Relaxed structures: Ti3IrNi3Si5

Biaxial strain was applied to Ti3IrNi3Si5 in the (0001) plane. Positive strain is tensile. Indices refer to the conventional cell of the ordered crystal (R3m). The atoms and the rest of the lattice relaxed, so that the only stress is the imposed one.

Ti3IrNi3Si5 (R3m), relaxed in r2SCAN (VASP):
{"group": "R3m", "cell": {"a": 3.894, "c": 40.351}, "sites": [["Ir", "3a", 0, 0, 0.9994], ["Ni", "3a", 0, 0, 0.2476], ["Ni", "3a", 0, 0, 0.5046], ["Ni", "3a", 0, 0, 0.7479], ["Si", "3a", 0, 0, 0.0617], ["Si", "3a", 0, 0, 0.1895], ["Si", "3a", 0, 0, 0.3081], ["Si", "3a", 0, 0, 0.5628], ["Si", "3a", 0, 0, 0.6907], ["Ti", "3a", 0, 0, 0.4352], ["Ti", "3a", 0, 0, 0.8176], ["Ti", "3a", 0, 0, 0.9351]]}

Ti3IrNi3Si5 (R3m), -1% biaxial strain in the (0001) plane, relaxed in r2SCAN (VASP):
{"group": "R3m", "cell": {"a": 3.856, "c": 40.721}, "sites": [["Ir", "3a", 0, 0, 0.9993], ["Ni", "3a", 0, 0, 0.2476], ["Ni", "3a", 0, 0, 0.505], ["Ni", "3a", 0, 0, 0.7475], ["Si", "3a", 0, 0, 0.0613], ["Si", "3a", 0, 0, 0.1899], ["Si", "3a", 0, 0, 0.3078], ["Si", "3a", 0, 0, 0.5625], ["Si", "3a", 0, 0, 0.6911], ["Ti", "3a", 0, 0, 0.4354], ["Ti", "3a", 0, 0, 0.8174], ["Ti", "3a", 0, 0, 0.9352]]}

Ti3IrNi3Si5 (R3m), -1% biaxial strain in the (0001) plane, relaxed in PBEsol (VASP):
{"group": "R3m", "cell": {"a": 3.839, "c": 40.579}, "sites": [["Ir", "3a", 0, 0, 0.0007], ["Ni", "3a", 0, 0, 0.2522], ["Ni", "3a", 0, 0, 0.4952], ["Ni", "3a", 0, 0, 0.7525], ["Si", "3a", 0, 0, 0.3087], ["Si", "3a", 0, 0, 0.4375], ["Si", "3a", 0, 0, 0.6925], ["Si", "3a", 0, 0, 0.8105], ["Si", "3a", 0, 0, 0.9383], ["Ti", "3a", 0, 0, 0.0647], ["Ti", "3a", 0, 0, 0.1833], ["Ti", "3a", 0, 0, 0.5639]]}

Ti3IrNi3Si5 (R3m), +1% biaxial strain in the (0001) plane, relaxed in r2SCAN (VASP):
{"group": "R3m", "cell": {"a": 3.933, "c": 40.021}, "sites": [["Ir", "3a", 0, 0, 0.0006], ["Ni", "3a", 0, 0, 0.2517], ["Ni", "3a", 0, 0, 0.4959], ["Ni", "3a", 0, 0, 0.7523], ["Si", "3a", 0, 0, 0.3098], ["Si", "3a", 0, 0, 0.4369], ["Si", "3a", 0, 0, 0.6917], ["Si", "3a", 0, 0, 0.811], ["Si", "3a", 0, 0, 0.9379], ["Ti", "3a", 0, 0, 0.0651], ["Ti", "3a", 0, 0, 0.1823], ["Ti", "3a", 0, 0, 0.5649]]}

Ti3IrNi3Si5 (R3m), +1% biaxial strain in the (0001) plane, relaxed in PBEsol (VASP):
{"group": "R3m", "cell": {"a": 3.917, "c": 39.858}, "sites": [["Ir", "3a", 0, 0, 0.9994], ["Ni", "3a", 0, 0, 0.2476], ["Ni", "3a", 0, 0, 0.5041], ["Ni", "3a", 0, 0, 0.7485], ["Si", "3a", 0, 0, 0.0625], ["Si", "3a", 0, 0, 0.1886], ["Si", "3a", 0, 0, 0.308], ["Si", "3a", 0, 0, 0.5631], ["Si", "3a", 0, 0, 0.6904], ["Ti", "3a", 0, 0, 0.4357], ["Ti", "3a", 0, 0, 0.8172], ["Ti", "3a", 0, 0, 0.9349]]}

Ti3IrNi3Si5 (R3m), +2% biaxial strain in the (0001) plane, relaxed in r2SCAN (VASP):
{"group": "R3m", "cell": {"a": 3.972, "c": 39.652}, "sites": [["Ir", "3a", 0, 0, 0.0005], ["Ni", "3a", 0, 0, 0.2514], ["Ni", "3a", 0, 0, 0.4963], ["Ni", "3a", 0, 0, 0.7523], ["Si", "3a", 0, 0, 0.3103], ["Si", "3a", 0, 0, 0.4366], ["Si", "3a", 0, 0, 0.6913], ["Si", "3a", 0, 0, 0.8115], ["Si", "3a", 0, 0, 0.9374], ["Ti", "3a", 0, 0, 0.0652], ["Ti", "3a", 0, 0, 0.1821], ["Ti", "3a", 0, 0, 0.5651]]}

Ti3IrNi3Si5 (R3m), +2% biaxial strain in the (0001) plane, relaxed in PBEsol (VASP):
{"group": "R3m", "cell": {"a": 3.955, "c": 39.471}, "sites": [["Ir", "3a", 0, 0, 0.0005], ["Ni", "3a", 0, 0, 0.2513], ["Ni", "3a", 0, 0, 0.4963], ["Ni", "3a", 0, 0, 0.7523], ["Si", "3a", 0, 0, 0.3102], ["Si", "3a", 0, 0, 0.4365], ["Si", "3a", 0, 0, 0.6916], ["Si", "3a", 0, 0, 0.812], ["Si", "3a", 0, 0, 0.9369], ["Ti", "3a", 0, 0, 0.0653], ["Ti", "3a", 0, 0, 0.1826], ["Ti", "3a", 0, 0, 0.5645]]}

Ti3IrNi3Si5 (R3m), +2% biaxial strain in the (0001) plane, other dimensions held, relaxed in r2SCAN (VASP):
{"group": "R3m", "cell": {"a": 3.972, "c": 40.36}, "sites": [["Ir", "3a", 0, 0, 0.0006], ["Ni", "3a", 0, 0, 0.252], ["Ni", "3a", 0, 0, 0.4957], ["Ni", "3a", 0, 0, 0.7522], ["Si", "3a", 0, 0, 0.3102], ["Si", "3a", 0, 0, 0.4365], ["Si", "3a", 0, 0, 0.6915], ["Si", "3a", 0, 0, 0.811], ["Si", "3a", 0, 0, 0.9381], ["Ti", "3a", 0, 0, 0.065], ["Ti", "3a", 0, 0, 0.1819], ["Ti", "3a", 0, 0, 0.5654]]}

Ti3IrNi3Si5 (R3m), +2% biaxial strain in the (0001) plane, other dimensions held, relaxed in PBEsol (VASP):
{"group": "R3m", "cell": {"a": 3.955, "c": 40.21}, "sites": [["Ir", "3a", 0, 0, 0.0007], ["Ni", "3a", 0, 0, 0.2517], ["Ni", "3a", 0, 0, 0.4958], ["Ni", "3a", 0, 0, 0.7522], ["Si", "3a", 0, 0, 0.31], ["Si", "3a", 0, 0, 0.4366], ["Si", "3a", 0, 0, 0.6918], ["Si", "3a", 0, 0, 0.8114], ["Si", "3a", 0, 0, 0.9376], ["Ti", "3a", 0, 0, 0.065], ["Ti", "3a", 0, 0, 0.1825], ["Ti", "3a", 0, 0, 0.5647]]}
